Computed properties of Ba3Al3CdAu4 (Cm)

Ba3Al3CdAu4 was built from Ba3Mg4Au4 (Immm) by replacing 25% of the Mg by Cd in an ordered pattern, then replacing Mg by Al.

The geometry is from PBEsol (GPAW, 550 eV cutoff) under symmetry constraints. Values from the machine-learned potential PET-MAD-S 1.6 and r2SCAN (GPAW) follow a separate relaxation.

Computing times, on virtual CPUs of a shared Intel Xeon server
Method | k-points | One run
PBEsol (GPAW) | 7×4×7 | 3.3 min on 8 CPUs
r2SCAN (GPAW) | 7×4×7 | 12 min on 8 CPUs
PET-MAD-S 1.6 | n/a | under 1 s on 1 CPU
One run is the wall time to compute the 11-atom cell from scratch, at fixed geometry with those k-points, plus any analysis of its bands, orbitals and charges, which differs between methods.

Optical values are for the mean permittivity over polarisations, from direct transitions, broadened by 0.1 eV or more, and lack excitons, local fields and phonons. They have a k-mesh of their own (10×6×10), which can leave them a few per cent off. Free electrons have Gaussian fillings of 0.2 eV here, and an assumed damping of 0.1 eV. In tests on known metals, the reflectance of orange or red light was typically 5 points off, but up to 30 in coloured ones such as copper and gold. In tests on known crystals, the index and extinction at 193 nm were typically 0.1 off, and at times 0.6. The density of states is a broadened average over interpolated bands, and can be 20% or more from the value at the Fermi level itself.

The crystal is monoclinic, Cm (No. 8), with a = 17.070 Å, b = 4.510 Å, c = 7.783 Å, β = 117.1°. Its sites are Cd 2a (0.3248, 0, 0.012); Al 2a (0.6751, 0, 0.001), 2a (0.3171, 0, 0.615), 2a (0.6815, 0, 0.369); Ba 2a (0.9952, 0, 0.000), 2a (0.8826, 0, 0.377), 2a (0.1210, 0, 0.636); Au 2a (0.5132, 0, 0.305), 2a (0.4969, 0, 0.715), 2a (0.2152, 0, 0.222), 2a (0.7775, 0, 0.748).

Formation energy (eV/atom): PBEsol gives −0.558, PET-MAD-S 1.6 gives −0.628, r2SCAN gives −0.606
Volume per atom (Å³): PBEsol gives 24.25, PET-MAD-S 1.6 gives 25.24, r2SCAN gives 25.88
Reflectance at 589 nm (%): PBEsol gives 54.4
Refractive index at 589 nm: PBEsol gives 2.60
Extinction coefficient at 193 nm: PBEsol gives 1.49
Bulk modulus (GPa): PET-MAD-S 1.6 gives 37
Density of states within 0.4 eV of E_F (states/eV per atom): PBEsol gives 0.45, r2SCAN gives 0.43

It has no band gap in PBEsol. OFR2 in the program VASP has no result, as it failed a test of convergence. r2SCAN-L in the program VASP has no result, as it failed a test of convergence.

At 0 K, PET-MAD-S 1.6 finds no imaginary vibration in a supercell of 22 atoms.